Mg2Sn4S5Se (Pmm2)

Mg2Sn4S5Se was built from Mg2Pb4S5Se (Pmm2; itself made from PbS by substitution) by replacing Pb by Sn.

Our DFT code relaxed the cell in HSE06, with our DFT code's soft PAW datasets, plane waves to 420 eV, Gaussian smearing of 0.02 eV. A copy was also relaxed with r2SCAN (our DFT code) and r2SCAN+SOC (our DFT code).

Computing times, on virtual CPUs of a shared Intel Xeon server
Method | k-points | One run
HSE06 (our DFT code) | 7×5×2 | 2.2 min on 4 CPUs
r2SCAN (our DFT code) | 7×5×2 | 2.7 min on 1 CPU
r2SCAN+SOC (our DFT code) | 7×5×2 | 3.5 min on 2 CPUs
One run is the wall time to compute the 12-atom cell from scratch, at fixed geometry with those k-points, plus any analysis of its bands, orbitals and charges, which differs between methods.

A machine-learned potential finds that this structure, once disturbed, distorts and gains at least 17 meV per atom. The formation energy's elemental references include the S8 molecule.

Method | Band gap (eV) | Formation energy (eV/atom) | Volume per atom (Å³)
HSE06 | 0.29 | −0.700 | 23.02
r2SCAN | 0.11 | −0.765 | 23.07
r2SCAN+SOC | 0.05 | −0.757 | 23.07

Local-orbital vdW-DF in the program SIESTA disagrees on the volume per atom, giving 25.20 Å³. Hartree-Fock in our DFT code has no result, as its relaxation didn't settle in 14 steps.

At 0 K, PBEsol in our DFT code finds it unstable, with imaginary vibration at the zone centre (down to 56i cm⁻¹).

data_Mg2Sn4S5Se
_symmetry_space_group_name_H-M 'Pmm2'
_symmetry_Int_Tables_number 25
_cell_length_a 3.946
_cell_length_b 5.74
_cell_length_c 12.197
_cell_angle_alpha 90
_cell_angle_beta 90
_cell_angle_gamma 90
loop_
_atom_site_label
_atom_site_fract_x
_atom_site_fract_y
_atom_site_fract_z
Mg1 0 0 0.9907
Mg2 0.5 0.5 0.5013
S1 0 0.5 0.9984
S2 0 0.5 0.3545
S3 0.5 0 0.5033
S4 0 0.5 0.643
S5 0.5 0 0.8549
Se1 0.5 0 0.149
Sn1 0.5 0.5 0.1661
Sn2 0 0 0.3397
Sn3 0 0 0.6622
Sn4 0.5 0.5 0.837